Relaxed structures: CaO2

In CaO2, one Ca atom in 18 was replaced by Na or Sr. All runs used one cell of 54 atoms, in which the atoms and the lattice relaxed.

CaO2 (C2/c), relaxed in r2SCAN:
{"group": "C2/c", "cell": {"a": 7.086, "b": 3.557, "c": 6.69, "beta": 118.86}, "sites": [["Ca", "4e", 0, 0.1578, 0.25], ["O", "8f", 0.1663, 0.3433, 0.0197]]}

Na substituting for Ca in CaO2 (C2/c), 1 in 18, spin-polarized, relaxed in r2SCAN:
54
Lattice="-6.7597 -1.7793 5.8488 3.542 8.8962 0.0084 -7.4046 -1.7807 -5.8791" pbc="T T T"
Ca -4.691 2.966 -4.424
Ca -4.655 6.542 -4.389
O -6.596 -1.196 -3.096
O -3.091 4.097 -3.065
O -6.592 5.888 -3.054
O -6.587 2.317 -3.047
O -4.384 4.729 -2.872
O -7.904 -0.56 -2.835
O -4.359 1.216 -2.823
O -7.896 2.994 -2.838
O -0.773 6.562 -2.828
Ca -9.81 -1.225 -1.493
Ca -6.274 0.518 -1.468
Ca -9.816 2.339 -1.489
Ca -2.74 2.363 -1.468
Ca -6.273 4.112 -1.481
Na -2.74 5.948 -1.476
Ca 0.803 7.69 -1.465
O -11.731 -0.56 -0.161
O -4.651 -0.542 -0.102
O -8.195 1.229 -0.125
O -1.107 1.22 -0.118
O -4.654 3.003 -0.116
O -1.097 4.734 -0.069
O -8.203 4.777 -0.127
O -4.693 6.564 -0.109
O 2.42 6.551 -0.106
O -13.042 -1.217 0.073
O -5.96 -1.198 0.141
O -9.506 0.558 0.093
O -2.42 0.559 0.113
O -5.965 2.337 0.102
O -9.516 4.11 0.088
O -2.383 4.101 0.119
O -5.986 5.901 0.115
O 1.105 5.893 0.104
Ca -11.435 -2.34 1.443
Ca -4.307 4.792 1.425
Ca -0.823 6.551 1.447
Ca -7.885 -0.552 1.454
Ca -4.345 1.221 1.463
Ca -7.914 3.014 1.476
Ca -0.775 2.963 1.485
O -9.802 -1.217 2.795
O -6.271 0.57 2.816
O -2.724 2.338 2.813
O -6.236 4.133 2.778
O -2.716 5.895 2.818
O -4.039 -0.561 3.036
O -7.584 1.234 3.029
O -4.032 3.012 3.032
O -4.029 6.562 3.034
Ca -5.955 -1.218 4.384
Ca -5.967 2.357 4.378

Na substituting for Ca in CaO2 (C2/c), 1 in 18, spin-polarized, relaxed in PBEsol:
54
Lattice="-6.6847 -1.7727 5.8301 3.5056 8.8637 0.012 -7.3355 -1.7737 -5.8753" pbc="T T T"
Ca -4.641 2.967 -4.418
Ca -4.613 6.513 -4.386
O -6.532 -1.195 -3.1
O -3.059 4.061 -3.085
O -6.532 5.86 -3.057
O -6.527 2.304 -3.046
O -4.345 4.712 -2.877
O -7.827 -0.554 -2.84
O -4.319 1.219 -2.82
O -7.817 2.989 -2.833
O -0.766 6.556 -2.837
Ca -9.712 -1.227 -1.496
Ca -6.214 0.516 -1.473
Ca -9.718 2.327 -1.497
Ca -2.714 2.368 -1.466
Ca -6.204 4.096 -1.487
Na -2.711 5.912 -1.474
Ca 0.793 7.661 -1.466
O -11.615 -0.55 -0.173
O -4.605 -0.535 -0.105
O -8.116 1.228 -0.134
O -1.098 1.22 -0.121
O -4.614 2.996 -0.117
O -1.081 4.715 -0.065
O -8.119 4.768 -0.14
O 2.397 6.539 -0.113
O -4.646 6.556 -0.101
O -12.908 -1.22 0.057
O -5.898 -1.189 0.14
O -9.41 0.548 0.076
O -2.394 0.551 0.108
O -5.909 2.317 0.096
O -9.417 4.092 0.074
O -2.363 4.064 0.141
O -5.927 5.873 0.108
O 1.099 5.874 0.103
Ca -11.315 -2.326 1.425
Ca -7.806 -0.544 1.446
Ca -4.263 4.777 1.417
Ca -0.811 6.52 1.441
Ca -4.299 1.22 1.458
Ca -7.832 3.009 1.465
Ca -0.777 2.96 1.475
O -9.702 -1.211 2.783
O -6.201 0.564 2.806
O -2.693 2.317 2.813
O -6.165 4.111 2.766
O -2.688 5.87 2.811
O -3.995 -0.554 3.023
O -7.499 1.239 3.015
O -3.984 3.004 3.022
O -3.986 6.547 3.025
Ca -5.89 -1.215 4.368
Ca -5.907 2.351 4.368

Sr substituting for Ca in CaO2 (C2/c), 1 in 18, relaxed in r2SCAN:
54
Lattice="-6.7986 -1.7846 5.8912 3.5538 8.9204 -0.0021 -7.4126 -1.7852 -5.8816" pbc="T T T"
Ca -4.687 2.985 -4.435
Ca -4.681 6.563 -4.433
O -6.591 -1.15 -3.143
O -3.085 4.077 -3.109
O -6.603 2.335 -3.048
O -6.606 5.916 -3.047
O -4.4 4.749 -2.89
O -0.755 6.591 -2.882
O -7.92 -0.584 -2.795
O -4.366 1.222 -2.826
O -7.916 3.001 -2.812
Ca -9.859 -1.227 -1.456
Ca -6.291 0.58 -1.463
Ca -9.846 2.341 -1.469
Ca -2.744 2.339 -1.465
Ca -6.299 4.127 -1.474
Sr -2.74 5.944 -1.466
Ca 0.828 7.704 -1.487
O -11.77 -0.56 -0.127
O -4.662 -0.557 -0.118
O -8.225 1.228 -0.11
O -1.114 1.21 -0.115
O -4.665 3.018 -0.114
O -8.232 4.789 -0.12
O -4.72 6.593 -0.051
O 2.431 6.576 -0.136
O -1.086 4.745 -0.039
O -13.085 -1.224 0.107
O -9.54 0.561 0.109
O -2.435 0.555 0.11
O -5.979 2.349 0.109
O -9.543 4.119 0.116
O -6.021 5.894 0.135
O 1.112 5.925 0.105
O -5.992 -1.14 0.211
O -2.398 4.069 0.175
Ca -11.464 -2.332 1.46
Ca -7.929 -0.534 1.5
Ca -4.367 1.219 1.477
Ca -7.906 3.006 1.457
Ca -0.793 2.965 1.497
Ca -4.362 4.783 1.489
Ca -0.801 6.57 1.492
O -9.844 -1.215 2.837
O -2.736 2.322 2.841
O -6.251 4.114 2.817
O -2.74 5.911 2.833
O -6.309 0.585 2.853
O -4.065 -0.557 3.06
O -7.623 1.255 3.078
O -4.047 2.997 3.061
O -4.052 6.584 3.063
Ca -5.989 -1.221 4.418
Ca -5.983 2.351 4.426
